Relaxed structures from a DFT study of Mg on Zr's site in ZrO2 (Pca21)

They can include metastable forms and reference structures, such as a clean host or a free molecule. Learned potentials proposed many of the starting structures, and made any amorphous part.

A periodic cell (MgO128Zr63), relaxed in r2SCAN:
192
Lattice="0 10.1442 10.1948 0 10.1442 -10.1948 -10.5722 10.1442 0" pbc="T T T"
O -1.256 10.295 -8.9
O -3.892 15.069 -8.882
O -6.504 15.402 -8.908
O -9.14 20.051 -8.884
O -1.903 13.022 -8.42
O -7.209 18.083 -8.382
Zr -0.165 8.97 -7.66
Zr -2.771 11.305 -7.679
Zr -5.463 14.032 -7.634
Zr -8.093 16.407 -7.647
O -1.421 10.337 -6.356
O -4.082 15.04 -6.359
O -6.725 15.392 -6.357
O -9.355 20.096 -6.349
O -0.715 7.961 -5.815
O -3.353 12.341 -5.845
O -5.996 13.018 -5.829
O -0.714 13.035 -5.799
O -8.631 17.41 -5.815
O -3.355 17.414 -5.806
O -6 18.1 -5.823
O -8.613 22.466 -5.76
Zr -2.477 8.958 -5.098
Zr -5.108 11.326 -5.115
Zr -7.772 14.008 -5.104
Zr -2.493 14.032 -5.096
Zr -10.408 16.421 -5.118
Zr -5.135 16.405 -5.091
Zr -7.768 19.124 -5.107
Zr -10.407 21.476 -5.101
O -1.196 5.284 -3.807
O -3.865 9.959 -3.824
O -6.513 10.331 -3.836
O -1.22 10.329 -3.815
O -9.129 15.047 -3.83
O -3.868 15.032 -3.812
O -6.507 15.401 -3.812
O -1.22 15.397 -3.81
O -9.147 20.104 -3.813
O -3.851 20.099 -3.821
O -6.496 20.493 -3.821
O -9.145 25.175 -3.81
O -1.941 7.942 -3.268
O -4.579 12.337 -3.287
O -7.216 13.012 -3.284
O -1.947 13.023 -3.267
O -9.853 17.418 -3.284
O -4.587 17.411 -3.264
O -7.214 18.127 -3.268
O -1.927 18.087 -3.292
O -9.874 22.477 -3.255
O -7.214 23.182 -3.252
Zr -0.049 3.9 -2.639
Zr -5.449 8.957 -2.566
Zr -0.167 8.96 -2.561
Zr -8.12 11.269 -2.612
Zr -2.812 11.329 -2.55
Zr -5.465 14.026 -2.559
Zr -8.081 16.439 -2.556
Zr -2.805 16.408 -2.555
Zr -5.439 19.125 -2.551
Zr -8.095 21.479 -2.557
Zr -2.779 6.235 -2.516
Zr -0.169 14.032 -2.546
O -4.082 9.95 -1.271
O -1.44 10.315 -1.269
O -6.724 10.378 -1.279
O -4.085 15.013 -1.259
O -9.328 15.105 -1.294
O -6.688 15.446 -1.266
O -1.439 15.4 -1.264
O -9.37 20.102 -1.273
O -4.083 20.141 -1.271
O -6.719 20.49 -1.276
O -9.366 25.168 -1.264
O -1.407 5.018 -1.245
O -0.741 7.891 -0.764
O -8.929 12.538 -0.828
O -10.411 12.784 -0.84
O -3.332 7.231 -0.699
O -5.994 7.983 -0.74
O -3.403 12.349 -0.736
O -6.135 12.991 -0.747
O -0.733 13.013 -0.73
O -8.637 17.43 -0.717
O -3.352 17.412 -0.736
O -5.986 18.121 -0.715
O -0.697 18.087 -0.712
O -8.633 22.48 -0.719
O -3.215 22.501 -0.722
O -5.959 23.181 -0.722
O -8.631 27.538 -0.709
Zr -5.164 6.298 0.008
Zr -7.8 8.991 -0.017
Zr -2.495 8.961 -0.004
Zr -5.145 11.326 -0.007
Zr -2.491 14.034 -0.002
Zr -7.735 14.15 0.025
Zr -10.415 16.39 0.006
Zr -5.098 16.427 -0.01
Zr -7.763 19.117 -0.01
Zr -2.465 19.125 -0.002
Zr -10.414 21.474 -0.011
Zr -5.109 21.482 -0.005
Zr -7.766 24.182 -0.006
Zr -10.412 26.541 0.01
Zr -2.604 3.947 0.103
Mg -10.39 11.081 0.176
O -1.241 5.272 1.283
O -3.872 9.968 1.268
O -6.519 10.336 1.269
O -1.22 10.325 1.263
O -9.157 15.038 1.286
O -3.866 15.03 1.289
O -6.513 15.431 1.278
O -1.218 15.386 1.283
O -9.147 20.102 1.263
O -3.873 20.103 1.275
O -6.486 20.49 1.263
O -9.138 25.16 1.282
O -4.574 7.286 1.828
O -1.937 7.968 1.82
O -4.587 12.342 1.819
O -7.222 13.041 1.794
O -1.938 13.016 1.817
O -9.867 17.409 1.812
O -4.577 17.405 1.829
O -7.228 18.118 1.842
O -1.93 18.068 1.827
O -9.867 22.472 1.814
O -4.53 22.523 1.782
O -7.204 23.163 1.81
O -9.873 27.525 1.848
O -9.853 12.313 1.954
Zr -5.467 8.974 2.546
Zr -0.161 8.964 2.532
Zr -8.125 11.341 2.544
Zr -2.811 11.329 2.54
Zr -0.158 14.029 2.544
Zr -5.439 19.108 2.535
Zr -8.084 21.467 2.519
Zr -0.149 3.855 2.556
Zr -2.798 6.291 2.581
Zr -5.451 14.036 2.556
Zr -8.098 16.418 2.566
Zr -2.8 16.395 2.555
O -1.439 5.258 3.843
O -4.067 9.964 3.823
O -6.709 10.337 3.827
O -1.421 10.329 3.807
O -9.355 15.033 3.839
O -6.711 15.409 3.828
O -1.43 15.396 3.838
O -9.338 20.088 3.8
O -4.053 20.099 3.816
O -6.696 20.476 3.811
O -9.364 25.172 3.831
O -4.068 15.02 3.85
O -0.709 7.944 4.348
O -8.628 22.477 4.309
O -3.337 12.336 4.379
O -5.989 13.032 4.373
O -0.709 13.027 4.363
O -8.64 17.404 4.377
O -3.35 17.405 4.379
O -5.981 18.096 4.376
Zr -10.401 21.462 5.046
Zr -2.467 8.965 5.098
Zr -5.116 11.332 5.095
Zr -7.765 14.039 5.107
Zr -2.465 14.026 5.117
Zr -10.421 16.4 5.111
Zr -5.11 16.4 5.107
Zr -7.75 19.097 5.068
O -9.145 20.091 6.334
O -1.193 10.333 6.353
O -3.83 15.031 6.407
O -6.49 15.406 6.38
O -9.785 22.504 6.775
O -4.548 12.352 6.921
O -9.866 17.411 6.933
O -4.554 17.399 6.943
O -7.213 18.098 6.911
O -1.845 13.013 6.953
Zr -2.761 11.315 7.637
Zr -5.441 14.036 7.645
Zr -8.104 16.41 7.65
Zr -0.149 8.992 7.682
O -1.469 10.262 8.883
O -6.725 15.411 8.931
O -9.298 20.106 8.896
O -4.103 15.053 8.957

A periodic cell (MgO128Zr63, charge +2, atomic moments summing to 1.7 μB), relaxed in r2SCAN:
192
Lattice="0 10.1442 10.1948 0 10.1442 -10.1948 -10.5722 10.1442 0" pbc="T T T"
O -3.857 15.043 -8.892
O -6.502 15.4 -8.913
O -10.571 20.28 -8.919
O -9.129 20.01 -8.801
O -1.813 12.943 -8.44
O -7.235 18.096 -8.41
Zr -8.08 16.369 -7.693
Zr -5.463 14.057 -7.632
Zr -2.82 11.461 -7.485
Zr -10.557 18.825 -7.353
O -1.426 10.254 -6.478
O -4.078 15.039 -6.345
O -6.736 15.417 -6.35
O -9.339 20.183 -6.31
O -8.818 17.572 -6.01
O -0.767 12.98 -5.9
O -6.011 13.03 -5.837
O -3.37 17.419 -5.813
O -6.052 18.067 -5.843
O -8.644 22.515 -5.799
O -0.787 7.898 -5.655
O -3.397 12.372 -5.741
Zr -2.533 8.982 -5.1
Zr -5.187 11.344 -5.054
Zr -7.763 14.014 -5.096
Zr -2.483 14.082 -5.063
Zr -10.398 16.333 -5.062
Zr -5.14 16.406 -5.079
Zr -7.764 19.109 -5.073
Zr -10.421 21.502 -5.076
O -1.239 10.338 -3.86
O -1.22 5.258 -3.81
O -3.878 9.969 -3.81
O -6.514 10.31 -3.811
O -9.133 15.041 -3.816
O -3.862 15.031 -3.798
O -6.504 15.398 -3.803
O -1.208 15.395 -3.821
O -9.153 20.096 -3.798
O -3.844 20.096 -3.793
O -6.497 20.467 -3.802
O -9.14 25.178 -3.812
O -7.195 13.001 -3.308
O -1.925 13.018 -3.287
O -9.849 17.405 -3.278
O -4.574 17.414 -3.277
O -7.218 18.079 -3.305
O -1.916 18.084 -3.288
O -9.858 22.477 -3.273
O -7.202 23.16 -3.257
O -1.968 7.985 -3.232
O -4.59 12.327 -3.234
Zr -0.148 3.89 -2.6
Zr -5.433 8.966 -2.564
Zr -0.17 8.968 -2.566
Zr -2.794 16.404 -2.557
Zr -2.804 6.274 -2.534
Zr -8.102 11.319 -2.549
Zr -2.808 11.332 -2.546
Zr -5.459 14.027 -2.534
Zr -0.16 14.019 -2.54
Zr -8.084 16.414 -2.525
Zr -5.433 19.111 -2.53
Zr -8.077 21.454 -2.532
O -1.428 5.25 -1.259
O -4.055 9.946 -1.263
O -6.672 10.35 -1.273
O -1.417 10.339 -1.283
O -9.4 15.041 -1.266
O -4.084 15.029 -1.254
O -6.735 15.385 -1.26
O -1.439 15.369 -1.276
O -9.352 20.083 -1.261
O -9.339 25.136 -1.281
O -4.07 20.099 -1.233
O -1.437 20.43 -1.175
O -6.702 20.468 -1.245
O -0.771 2.817 -0.813
O -5.996 7.946 -0.753
O -8.69 12.422 -0.843
O -3.36 17.404 -0.755
O -0.713 18.015 -0.767
O -6.007 18.063 -0.757
O -3.278 22.531 -0.758
O -3.358 7.259 -0.701
O -0.717 7.959 -0.733
O -3.365 12.329 -0.714
O -6.025 13.02 -0.702
O -0.709 13.014 -0.714
O -8.635 17.404 -0.706
O -8.625 22.461 -0.72
O -5.935 23.144 -0.711
O -8.624 27.502 -0.726
Mg -10.318 11.372 -0.254
Zr -7.738 8.927 -0.086
Zr -2.508 3.951 0.012
Zr -5.129 6.259 -0.002
Zr -2.482 8.974 -0.011
Zr -5.129 11.319 -0.005
Zr -7.802 14.025 -0.022
Zr -2.488 14.022 0.011
Zr -10.419 16.427 -0.006
Zr -5.139 16.382 -0.003
Zr -2.449 19.002 -0.002
Zr -7.74 19.1 0.013
Zr -10.401 21.461 0
Zr -5.05 21.47 0.045
Zr -7.744 24.145 -0.012
Zr -10.401 26.484 -0.033
O -1.238 5.271 1.284
O -3.885 9.955 1.285
O -6.562 10.335 1.289
O -1.219 10.327 1.276
O -9.174 15.011 1.288
O -3.857 15.055 1.291
O -6.498 15.404 1.296
O -1.217 15.392 1.278
O -9.106 20.104 1.287
O -3.554 20.252 1.294
O -6.382 20.433 1.299
O -9.129 25.108 1.269
O -9.756 12.395 1.745
O -4.494 17.494 1.74
O -4.597 7.265 1.835
O -1.939 7.963 1.821
O -4.615 12.339 1.827
O -7.298 13.036 1.827
O -1.948 13.023 1.841
O -9.861 17.406 1.826
O -7.191 18.08 1.835
O -9.872 22.459 1.837
O -4.538 22.539 1.843
O -7.194 23.144 1.81
O -9.851 27.441 1.766
O -1.823 18.155 1.85
Zr -5.469 8.957 2.547
Zr -0.161 8.965 2.549
Zr -0.158 14.015 2.548
Zr -2.783 16.425 2.534
Zr -0.188 3.972 2.562
Zr -2.825 6.302 2.567
Zr -2.819 11.32 2.551
Zr -8.02 11.351 2.644
Zr -5.438 14.049 2.56
Zr -8.091 16.401 2.551
Zr -5.425 19.077 2.608
Zr -8.084 21.475 2.559
O -1.428 5.264 3.828
O -4.082 9.955 3.842
O -1.435 10.341 3.84
O -9.364 15.038 3.844
O -4.064 15.049 3.822
O -6.71 15.404 3.838
O -1.423 15.422 3.834
O -9.368 20.096 3.832
O -6.74 20.47 3.847
O -9.339 25.186 3.831
O -6.698 10.319 3.863
O -4.112 20.156 3.856
O -3.392 17.45 4.318
O -8.65 22.483 4.347
O -0.719 7.952 4.357
O -3.357 12.343 4.367
O -6.008 13.005 4.352
O -0.706 13.048 4.386
O -8.637 17.405 4.368
O -6.005 18.089 4.372
Zr -2.474 8.961 5.113
Zr -5.101 11.333 5.123
Zr -2.484 14.029 5.093
Zr -7.757 14.051 5.121
Zr -10.398 16.431 5.117
Zr -5.124 16.394 5.109
Zr -7.79 19.103 5.108
Zr -10.416 21.469 5.09
O -1.2 10.331 6.417
O -3.846 15.035 6.38
O -6.485 15.39 6.386
O -9.153 20.115 6.373
O -4.544 12.327 6.926
O -1.912 13.01 6.924
O -9.841 17.42 6.919
O -4.566 17.411 6.908
O -7.209 18.09 6.926
O -9.842 22.503 6.868
Zr -8.074 16.387 7.646
Zr -0.134 8.967 7.695
Zr -2.758 11.292 7.675
Zr -5.424 14.012 7.652
O -4.068 15.042 8.938
O -6.695 15.382 8.931
O -9.267 20.045 8.932

A periodic cell (MgO128Zr63, charge -1, atomic moments summing to 0.8 μB), relaxed in r2SCAN:
192
Lattice="0 10.1442 10.1948 0 10.1442 -10.1948 -10.5722 10.1442 0" pbc="T T T"
O -1.24 10.339 -8.945
O -3.866 15.047 -8.911
O -6.499 15.399 -8.918
O -9.136 20.08 -8.891
O -7.214 18.088 -8.369
O -1.951 13.065 -8.341
Zr -0.164 9.008 -7.701
Zr -2.77 11.318 -7.689
Zr -8.095 16.409 -7.652
Zr -5.45 14.027 -7.65
O -1.413 10.346 -6.378
O -4.078 15.034 -6.371
O -6.719 15.396 -6.367
O -9.357 20.098 -6.358
O -0.712 7.965 -5.83
O -3.346 12.335 -5.825
O -5.994 13.024 -5.829
O -0.7 13.048 -5.782
O -8.633 17.405 -5.816
O -3.36 17.414 -5.83
O -6 18.102 -5.823
O -8.616 22.467 -5.772
Zr -2.473 8.967 -5.12
Zr -5.114 11.324 -5.112
Zr -7.773 14.023 -5.099
Zr -2.486 14.032 -5.102
Zr -10.413 16.425 -5.119
Zr -5.13 16.404 -5.103
Zr -7.773 19.115 -5.111
Zr -10.403 21.478 -5.108
O -1.214 5.265 -3.829
O -3.857 9.958 -3.83
O -6.5 10.329 -3.831
O -1.218 10.333 -3.829
O -9.147 15.036 -3.821
O -3.863 15.036 -3.821
O -6.505 15.407 -3.822
O -1.213 15.402 -3.814
O -9.15 20.101 -3.817
O -3.863 20.091 -3.829
O -6.507 20.48 -3.822
O -9.145 25.177 -3.81
O -1.939 7.952 -3.282
O -4.578 12.337 -3.281
O -7.219 13.027 -3.283
O -1.943 13.03 -3.264
O -9.871 17.41 -3.279
O -4.588 17.41 -3.277
O -7.23 18.101 -3.274
O -1.93 18.083 -3.312
O -9.873 22.472 -3.253
O -7.225 23.179 -3.257
Zr -0.147 3.892 -2.606
Zr -5.457 8.97 -2.562
Zr -0.167 8.963 -2.563
Zr -2.809 11.33 -2.561
Zr -5.463 14.028 -2.553
Zr -0.168 14.036 -2.552
Zr -8.094 16.408 -2.558
Zr -2.804 16.416 -2.553
Zr -5.454 19.109 -2.557
Zr -8.097 21.474 -2.557
Zr -2.805 6.259 -2.546
Zr -8.139 11.332 -2.515
O -1.435 5.211 -1.27
O -4.069 9.955 -1.278
O -1.431 10.329 -1.28
O -6.7 10.356 -1.275
O -9.402 15.026 -1.27
O -4.084 15.028 -1.269
O -6.738 15.397 -1.274
O -1.438 15.397 -1.27
O -9.367 20.1 -1.275
O -4.107 20.135 -1.28
O -6.731 20.473 -1.274
O -9.362 25.167 -1.267
O -0.719 2.751 -0.752
O -8.695 12.384 -0.76
O -3.351 7.258 -0.724
O -0.722 7.942 -0.743
O -6.001 7.964 -0.74
O -3.358 12.332 -0.73
O -6.004 13.022 -0.725
O -0.712 13.025 -0.723
O -8.646 17.403 -0.733
O -3.365 17.416 -0.739
O -6.005 18.096 -0.732
O -0.707 18.077 -0.727
O -8.629 22.476 -0.719
O -3.273 22.489 -0.727
O -5.969 23.173 -0.728
O -8.623 27.526 -0.7
Zr -2.513 3.921 0.036
Zr -5.145 6.281 -0.005
Zr -7.802 8.997 -0.016
Zr -2.487 8.965 -0.012
Zr -5.133 11.324 -0.008
Zr -7.79 14.008 -0.005
Zr -2.488 14.031 -0.007
Zr -10.419 16.402 -0.002
Zr -5.128 16.399 -0.008
Zr -7.775 19.1 -0.013
Zr -2.463 19.133 -0.014
Zr -10.413 21.475 -0.012
Zr -5.133 21.467 -0.002
Zr -7.766 24.182 -0.006
Zr -10.41 26.55 0.004
Mg -10.319 11.277 0.125
O -1.214 5.259 1.272
O -3.862 9.959 1.27
O -6.508 10.333 1.272
O -1.219 10.329 1.262
O -9.146 15.037 1.277
O -3.857 15.033 1.277
O -6.5 15.416 1.283
O -1.217 15.395 1.278
O -9.147 20.103 1.267
O -3.877 20.098 1.264
O -6.502 20.477 1.265
O -9.14 25.163 1.282
O -4.578 7.271 1.82
O -1.933 7.954 1.812
O -4.578 12.339 1.823
O -7.213 13.03 1.818
O -1.937 13.024 1.822
O -9.861 17.413 1.812
O -4.579 17.407 1.822
O -7.222 18.106 1.819
O -1.927 18.091 1.819
O -9.87 22.475 1.819
O -4.562 22.489 1.799
O -7.211 23.164 1.81
O -9.869 27.543 1.834
O -9.851 12.35 1.922
Zr -5.463 8.967 2.538
Zr -0.161 8.962 2.531
Zr -8.122 11.333 2.533
Zr -2.81 11.328 2.537
Zr -5.454 14.039 2.539
Zr -0.161 14.032 2.544
Zr -8.09 16.403 2.545
Zr -2.801 16.41 2.539
Zr -5.443 19.106 2.539
Zr -8.091 21.473 2.529
Zr -0.151 3.869 2.563
Zr -2.802 6.268 2.556
O -1.436 5.274 3.838
O -4.073 9.964 3.818
O -6.713 10.335 3.825
O -1.423 10.331 3.805
O -9.35 15.039 3.838
O -4.07 15.029 3.831
O -6.712 15.41 3.827
O -1.432 15.407 3.823
O -9.349 20.1 3.808
O -4.055 20.101 3.809
O -6.706 20.481 3.812
O -9.368 25.179 3.829
O -0.707 7.955 4.349
O -8.638 22.488 4.333
O -3.347 12.332 4.375
O -5.989 13.035 4.376
O -0.717 13.032 4.369
O -8.636 17.416 4.373
O -3.351 17.409 4.37
O -5.989 18.104 4.371
Zr -2.473 8.96 5.087
Zr -5.129 11.329 5.088
Zr -7.765 14.038 5.101
Zr -2.488 14.037 5.084
Zr -10.411 16.413 5.107
Zr -5.124 16.407 5.091
Zr -7.765 19.118 5.092
Zr -10.405 21.469 5.067
O -1.213 10.343 6.342
O -3.852 15.034 6.381
O -6.498 15.409 6.375
O -9.153 20.123 6.353
O -4.58 12.339 6.918
O -1.925 13.031 6.933
O -9.864 17.415 6.931
O -4.577 17.407 6.924
O -7.223 18.102 6.915
O -9.855 22.506 6.854
Zr -2.787 11.301 7.623
Zr -5.445 14.036 7.635
Zr -0.15 9.006 7.675
Zr -8.101 16.414 7.651
O -1.499 10.244 8.844
O -4.085 15.039 8.933
O -6.717 15.401 8.924
O -9.311 20.057 8.906

A periodic cell (MgO128Zr63, charge +1, atomic moments summing to 0.9 μB), relaxed in r2SCAN:
192
Lattice="0 10.1442 10.1948 0 10.1442 -10.1948 -10.5722 10.1442 0" pbc="T T T"
O -3.853 15.024 -8.904
O -6.505 15.404 -8.919
O -10.555 20.299 -8.936
O -9.126 20 -8.793
O -1.811 12.913 -8.432
O -7.239 18.102 -8.41
Zr -8.081 16.375 -7.691
Zr -5.456 14.061 -7.645
Zr -2.846 11.443 -7.491
Zr -10.561 18.836 -7.356
O -1.429 10.257 -6.48
O -6.731 15.421 -6.357
O -4.074 15.038 -6.35
O -9.342 20.187 -6.306
O -8.814 17.572 -6.011
O -0.753 12.992 -5.885
O -6.001 13.037 -5.834
O -3.368 17.417 -5.821
O -6.048 18.068 -5.845
O -8.643 22.518 -5.804
O -0.779 7.899 -5.657
O -3.388 12.368 -5.746
Zr -2.527 8.979 -5.095
Zr -5.189 11.349 -5.05
Zr -7.763 14.021 -5.094
Zr -2.477 14.082 -5.072
Zr -5.135 16.408 -5.086
Zr -7.764 19.109 -5.071
Zr -10.421 21.506 -5.077
Zr -10.402 16.319 -5.043
O -1.232 10.341 -3.859
O -1.221 5.248 -3.799
O -3.872 9.97 -3.803
O -6.51 10.31 -3.808
O -3.857 15.034 -3.805
O -9.118 15.052 -3.817
O -6.494 15.403 -3.806
O -1.209 15.398 -3.823
O -9.148 20.104 -3.797
O -3.838 20.109 -3.788
O -6.495 20.471 -3.803
O -9.14 25.181 -3.813
O -7.187 13.004 -3.307
O -1.922 13.021 -3.29
O -9.846 17.417 -3.282
O -4.569 17.419 -3.281
O -7.215 18.084 -3.308
O -1.919 18.084 -3.284
O -9.859 22.481 -3.276
O -7.211 23.165 -3.268
O -1.964 7.988 -3.229
O -4.583 12.331 -3.234
Zr -5.43 8.962 -2.557
Zr -0.166 8.967 -2.561
Zr -2.792 16.404 -2.561
Zr -0.174 3.85 -2.513
Zr -2.801 6.267 -2.546
Zr -8.102 11.325 -2.537
Zr -2.804 11.334 -2.546
Zr -5.453 14.032 -2.536
Zr -0.158 14.024 -2.544
Zr -8.084 16.408 -2.528
Zr -5.435 19.113 -2.535
Zr -8.077 21.463 -2.534
O -1.428 5.31 -1.257
O -4.054 9.952 -1.262
O -6.665 10.344 -1.272
O -1.417 10.344 -1.281
O -4.073 15.033 -1.261
O -9.365 15.07 -1.271
O -6.72 15.396 -1.264
O -1.433 15.373 -1.281
O -9.354 20.094 -1.261
O -9.339 25.142 -1.282
O -4.083 20.077 -1.229
O -1.459 20.424 -1.163
O -6.706 20.473 -1.249
O -0.769 2.913 -0.807
O -6 7.939 -0.751
O -8.631 12.411 -0.833
O -3.359 17.398 -0.752
O -0.722 18.017 -0.76
O -6.006 18.069 -0.751
O -3.366 7.27 -0.716
O -0.706 7.975 -0.723
O -3.355 12.329 -0.715
O -5.989 13.042 -0.695
O -0.709 13.019 -0.72
O -8.636 17.419 -0.708
O -8.637 22.466 -0.722
O -3.374 22.502 -0.744
O -5.984 23.149 -0.722
O -8.63 27.513 -0.73
Mg -10.338 11.479 -0.246
Zr -7.74 8.936 -0.087
Zr -2.441 3.876 -0.029
Zr -5.111 6.24 -0.009
Zr -2.481 8.97 -0.009
Zr -5.131 11.328 -0.006
Zr -7.798 14.023 -0.031
Zr -2.488 14.026 0.007
Zr -10.418 16.423 -0.009
Zr -5.141 16.384 -0.007
Zr -2.465 19.006 -0.003
Zr -7.745 19.105 0.014
Zr -10.406 21.464 0.002
Zr -5.071 21.48 0.026
Zr -7.751 24.154 -0.016
Zr -10.403 26.493 -0.033
O -1.231 5.259 1.288
O -3.883 9.957 1.285
O -6.56 10.339 1.288
O -1.222 10.329 1.283
O -9.171 15.01 1.286
O -3.858 15.055 1.286
O -6.497 15.41 1.295
O -1.223 15.401 1.275
O -9.119 20.103 1.287
O -3.61 20.215 1.311
O -6.411 20.442 1.304
O -9.136 25.119 1.27
O -9.752 12.385 1.743
O -4.593 7.261 1.826
O -1.938 7.953 1.816
O -4.613 12.341 1.828
O -7.289 13.04 1.832
O -1.947 13.024 1.832
O -9.86 17.406 1.832
O -4.501 17.484 1.751
O -7.194 18.085 1.837
O -9.871 22.465 1.834
O -7.204 23.156 1.815
O -9.855 27.45 1.764
O -1.829 18.166 1.855
O -4.559 22.52 1.856
Zr -2.826 6.275 2.545
Zr -5.467 8.954 2.543
Zr -0.161 14.022 2.545
Zr -8.092 16.401 2.548
Zr -2.785 16.428 2.535
Zr -0.182 3.962 2.555
Zr -0.165 8.964 2.551
Zr -2.821 11.322 2.552
Zr -8.019 11.356 2.641
Zr -5.438 14.053 2.557
Zr -5.425 19.092 2.592
Zr -8.086 21.476 2.556
O -1.426 5.264 3.822
O -4.086 9.954 3.843
O -1.442 10.337 3.846
O -9.364 15.04 3.842
O -4.065 15.056 3.812
O -6.709 15.407 3.838
O -1.42 15.422 3.832
O -9.369 20.099 3.832
O -6.738 20.476 3.849
O -9.34 25.186 3.83
O -6.7 10.319 3.861
O -4.118 20.149 3.869
O -6.009 13.009 4.349
O -3.381 17.446 4.326
O -0.716 7.953 4.361
O -3.365 12.349 4.354
O -0.706 13.037 4.366
O -8.633 17.407 4.373
O -6.003 18.093 4.368
O -8.644 22.482 4.357
Zr -2.479 8.958 5.119
Zr -5.1 11.337 5.123
Zr -2.477 14.025 5.095
Zr -7.756 14.054 5.116
Zr -10.397 16.433 5.116
Zr -5.122 16.399 5.101
Zr -7.786 19.107 5.107
Zr -10.417 21.471 5.1
O -1.196 10.329 6.425
O -3.853 15.035 6.368
O -6.489 15.396 6.382
O -9.148 20.11 6.375
O -4.562 12.329 6.925
O -1.938 13.001 6.882
O -9.847 17.421 6.925
O -4.568 17.415 6.899
O -7.21 18.093 6.925
O -9.846 22.492 6.881
Zr -8.076 16.395 7.644
Zr -0.132 8.98 7.71
Zr -2.763 11.313 7.701
Zr -5.427 14.018 7.65
O -4.054 15.031 8.921
O -6.694 15.391 8.926
O -9.279 20.063 8.945

A periodic cell (MgO64Zr31, charge +2, net moment 2 μB), relaxed in HSE06:
96
Lattice="10.5722 0 0 5.2861 -10.1442 0 5.2861 0 -10.1948" pbc="T T T"
Zr 13.293 -6.166 -10.167
Zr 16.101 -9.091 -10.133
O 10.666 -10.135 -8.925
O 14.679 -10.017 -8.866
O 17.293 -5.308 -8.909
O 11.949 -5.208 -8.881
O 9.335 -4.91 -8.906
O 14.619 -4.889 -8.921
O 12.237 -0.053 -8.916
O 6.789 -0.238 -8.781
O 11.417 -7.853 -8.474
O 11.332 -2.779 -8.463
O 8.647 -2.245 -8.453
O 16.515 -7.913 -8.368
O 8.742 -7.394 -8.439
O 13.831 -7.249 -8.374
O 5.998 -2.952 -8.449
O 14.011 -2.129 -8.361
Zr 7.733 -3.896 -7.688
Zr 10.355 -6.174 -7.605
Zr 15.664 -6.224 -7.627
Zr 13.037 -3.819 -7.632
Zr 10.368 -1.243 -7.573
Zr 13.135 -8.913 -7.508
Zr 18.248 -8.839 -7.49
Zr 5.286 -1.432 -7.352
O 9.086 -10.036 -6.503
O 11.737 -5.188 -6.357
O 9.086 -4.893 -6.365
O 14.39 -4.872 -6.359
O 14.378 -9.988 -6.27
O 6.466 -5.229 -6.348
O 6.471 -0.083 -6.279
O 11.683 -0.126 -6.344
O 7.004 -2.694 -6.032
O 9.794 -7.297 -5.905
O 15.078 -7.297 -5.883
O 12.41 -2.792 -5.9
O 9.739 -2.251 -5.88
O 7.136 -7.902 -5.769
O 12.445 -7.872 -5.848
O 4.457 -2.265 -5.702
Zr 10.715 -8.899 -5.054
Zr 8.08 -6.235 -5.057
Zr 13.362 -6.236 -5.08
Zr 10.716 -3.847 -5.066
Zr 13.31 -1.146 -5.109
Zr 15.948 -8.941 -5.012
Zr 5.427 -3.942 -5.032
Zr 8.043 -1.197 -5.022
O 9.342 -9.968 -3.871
O 6.733 -5.227 -3.806
O 11.993 -5.223 -3.818
O 9.366 -4.901 -3.832
O 14.629 -4.909 -3.797
O 6.716 -0.152 -3.761
O 11.988 -0.153 -3.823
O 14.645 -9.993 -3.726
O 6.014 -7.936 -3.255
O 11.304 -7.922 -3.298
O 8.704 -7.297 -3.341
O 13.93 -7.321 -3.344
O 6.028 -2.851 -3.327
O 11.283 -2.838 -3.305
O 3.328 -2.174 -3.263
O 8.645 -2.249 -3.331
Zr 7.788 -8.977 -2.567
Zr 10.426 -6.238 -2.612
Zr 5.118 -1.178 -2.586
Zr 13.078 -8.98 -2.472
Zr 5.076 -6.297 -2.503
Zr 7.77 -3.89 -2.539
Zr 13.041 -3.853 -2.538
Zr 10.435 -1.167 -2.45
O 9.207 -9.947 -1.278
O 11.747 -5.293 -1.272
O 6.443 -5.23 -1.25
O 9.121 -4.959 -1.288
O 3.807 -4.878 -1.251
O 1.301 -0.189 -1.26
O 14.37 -10.035 -1.156
O 6.495 -0.257 -1.235
O 7.392 -7.851 -0.839
O 12.377 -7.921 -0.757
O 4.494 -7.279 -0.823
O 1.897 -2.882 -0.752
O 7.185 -2.91 -0.753
O 9.811 -2.303 -0.796
O 4.544 -2.217 -0.799
O 9.771 -7.356 -0.717
Mg 5.546 -8.824 -0.251
Zr 2.841 -1.21 -0.082
Zr 13.401 -6.308 -0.013
Zr 5.39 -3.881 -0.01
Zr 10.732 -3.934 -0.023
Zr 8.089 -1.31 -0.01
